Relaxed structures: Cu

The crystal structure of Cu was changed from fcc to R-3m or P63/mmc. The composition was held, and the atoms and the lattice relaxed within each structure's symmetry.

Cu (Fm-3m), relaxed in MS-B86bl (VASP):
{"group": "Fm-3m", "cell": {"a": 3.572}, "sites": [["Cu", "4a", 0, 0, 0]]}

Cu (R-3m), relaxed in r2SCAN+rVV10 (our DFT code):
{"group": "R-3m", "cell": {"a": 2.511, "c": 18.618}, "sites": [["Cu", "3a", 0, 0, 0], ["Cu", "6c", 0, 0, 0.2223]]}

Cu (P63/mmc), relaxed in MS-B86bl (VASP):
{"group": "P6_3/mmc", "cell": {"a": 2.522, "c": 8.317}, "sites": [["Cu", "2a", 0, 0, 0], ["Cu", "2c", "1/3", "2/3", 0.25]]}
